Ir2Co2PtAl5 (C2/m)

The starting structure is that of IrAl (Pm-3m), with 2/5 of the Ir replaced by Co and 1/5 of the Ir replaced by Pt in one ordered arrangement.

How was it computed?
VASP relaxed the cell in PBEsol, with PBE PAW potentials (Al, Co, Ir, Pt), a 500 eV cutoff, Gaussian smearing of 0.1 eV. A copy was also relaxed with the machine-learned potential PET-OMat-S.

Computing times, on virtual CPUs of a shared Intel Xeon server
Method | k-points | One run
PBEsol (VASP) | 9×9×7 | 2.5 min on 6 CPUs
v2-sregTM (VASP) | 9×9×7 | 5.8 min on 8 CPUs
r2SCAN (VASP) | 9×9×7 | 7.8 min on 8 CPUs
PET-OMat-S | n/a | under 1 s on 1 CPU
One run is the wall time to compute the 10-atom cell from scratch, at fixed geometry with those k-points, plus any analysis of its bands, orbitals and charges, which differs between methods.

The properties listed below are for a state with no moment on Co. The density of states is a broadened average over interpolated bands, and can be 20% or more from the value at the Fermi level itself.

What does the calculation predict?
Method | Formation energy (eV/atom) | Volume per atom (Å³) | Bulk modulus (GPa) | Density of states at E_F (states/eV per atom)
PBEsol | −0.801 | 12.85 | n/a | 0.32
PET-OMat-S | −0.793 | 13.21 | 192 | n/a

It has no band gap in PBEsol.

What is known of its stability?
At 0 K, PET-OMat-S finds no imaginary vibration in a supercell of 80 atoms.

Where are the atoms?
The crystal is monoclinic (C2/m). Its primitive cell in fractional coordinates:
a, b, c = 6.908, 6.908, 5.138 Å; α, β, γ = 109.46°, 109.46°, 34.01°
Al 0.7014 0.7014 0.8065
Al 0.2987 0.2987 0.1935
Al 0.9015 0.9015 0.6139
Al 0.5 0.5 0
Al 0.0985 0.0985 0.3861
Co 0.0988 0.0988 0.8948
Co 0.9012 0.9012 0.1052
Ir 0.701 0.701 0.2924
Ir 0.299 0.299 0.7076
Pt 0.5 0.5 0.5